Relaxed structures: TaNbMo2

In TaNbMo2, every Nb atom was replaced by Ti or W. Each began in the structure of TaNbMo2, and the atoms and the lattice relaxed within its symmetry.

TaWMo2 (Cmm2), relaxed in r2SCAN:
{"group": "Cmm2", "cell": {"a": 3.184, "b": 4.531, "c": 8.988}, "sites": [["Mo", "2a", 0, 0, 0.4943], ["Mo", "2b", 0, 0.5, 0.2507], ["Ta", "2b", 0, 0.5, 0.7491], ["W", "2a", 0, 0, 0.0059]]}
